Hexagonal NbMoHfC from first principles

This crystal was derived from NbMoAlC (P-6m2; itself made from Nb2AlC by substitution) by replacing Al by Hf.

Method
The geometry is from PBEsol (our DFT code, 420 eV cutoff) under symmetry constraints. Values from the machine-learned potential SevenNet-0, r2SCAN (our DFT code) and PBE (VASP) follow a separate relaxation.

Computing times, on virtual CPUs of a shared Intel Xeon (Granite Rapids) server
Method | k-points | One run
PBEsol (our DFT code) | 15×15×3 | 1.7 min on 1 CPU
PBE (VASP) | 15×15×3 | not given
r2SCAN (our DFT code) | 15×15×3 | 82 s on 1 CPU
SevenNet-0 | n/a | under 1 s on 1 CPU
One run is the wall time to compute the 8-atom cell from scratch, at fixed geometry with those k-points, plus any analysis of its bands, orbitals and charges, which differs between methods.

A machine-learned potential finds that this structure, once disturbed, distorts and gains at least 33 meV per atom. The density of states is a broadened average over interpolated bands, and can be 20% or more from the value at the Fermi level itself. The formation energy's elemental references include diamond-cubic C.

Structure
The crystal is hexagonal (P-6m2). Its primitive cell in POSCAR format:
NbMoHfC
1.0
3.082 0 0
-1.541 2.6691 0
0 0 14.7438
C Hf Nb Mo
2 2 2 2
Direct
0 0 0.7433
0 0 0.2567
0.3333 0.6667 0.5
0.6667 0.3333 0
0.3333 0.6667 0.8277
0.3333 0.6667 0.1723
0.6667 0.3333 0.3333
0.6667 0.3333 0.6667

Properties
Property | PBEsol | SevenNet-0 | r2SCAN | PBE
Formation energy (eV/atom) | −0.218 | −0.271 | −0.230 | −0.196
Volume per atom (Å³) | 15.16 | 15.70 | 15.50 | 15.65
Bulk modulus (GPa) | n/a | 164 | n/a | n/a
Density of states at E_F (states/eV per atom) | 0.78 | n/a | 0.74 | 0.81
Highest phonon at Γ (cm⁻¹) | 641 | 478 | 610 | n/a

It has no band gap in PBEsol, and the states at the Fermi level are mainly Hf d, Nb d and Mo d.

Stability
At 0 K, PBEsol finds it unstable, with imaginary vibration at the zone centre (down to 40i cm⁻¹).